Trigonal HfTiSnS6 from first principles

The starting structure is that of SnS2 (P-3m1), with 1/3 of the Sn replaced by Hf and 1/3 of the Sn replaced by Ti in one ordered arrangement.

How was it computed?
r2SCAN+D3(BJ): meta-GGA DFT (our DFT code), gave the structure
HSE06+D3(BJ): hybrid DFT (VASP), at the r2SCAN+D3(BJ) geometry
rVV10: plane-wave DFT (our DFT code), relaxed for itself

Computing times, on virtual CPUs of a shared AMD EPYC server
Method | k-points | One run
r2SCAN+D3(BJ) (our DFT code) | 6×6×6 | 2 min on 1 CPU
rVV10 (our DFT code) | 6×6×6 | 64 s on 1 CPU
r2SCAN (VASP) | 6×6×6 | not given
Hartree-Fock (VASP) | 3×3×3 | not given
HSE06+D3(BJ) (VASP) | 6×6×6 | not given
HSE06+D3(BJ) (our DFT code) | 6×6×6 | 1.7 min on 6 CPUs
One run is the wall time to compute the 9-atom cell from scratch, at fixed geometry with those k-points, plus any analysis of its bands, orbitals and charges, which differs between methods. HSE06+D3(BJ) (VASP) takes its exact exchange from every second k-point along each axis.

The formation energy's elemental references include the S8 molecule.

Where are the atoms?
Trigonal, R3 (No. 146, hexagonal axes), with a = 6.199 Å, c = 17.599 Å
S 9b (0.3454, 0.0134, 0.2519), 9b (0.3189, 0.3211, 0.0815)
Ti 3a (0, 0, 0.9999)
Sn 3a (0, 0, 0.6670)
Hf 3a (0, 0, 0.3332)

What is known of its stability?
At 0 K, r2SCAN+D3(BJ) finds no imaginary vibration at the zone centre.

What does the calculation predict?
Property | Method and value
Band gap (eV) | r2SCAN+D3(BJ) gives 0.60, HSE06+D3(BJ) gives 1.17, rVV10 gives 0.25
Formation energy (eV/atom) | r2SCAN+D3(BJ) gives −1.293, rVV10 gives −1.148
Volume per atom (Å³) | r2SCAN+D3(BJ) gives 21.69, rVV10 gives 22.24
Harmonic-mean electron mass (m_e) | r2SCAN+D3(BJ) gives 0.850

In r2SCAN+D3(BJ) the gap is indirect; the valence edge is mainly S p; the conduction edge is mainly Ti d and S p. Hartree-Fock typically makes a semiconductor's gap 5.9 eV too wide. Hartree-Fock in the program VASP disagrees on the band gap, giving 7.34 eV. Local-orbital vdW-DF2 in the program SIESTA disagrees on the volume per atom, giving 24.21 Å³.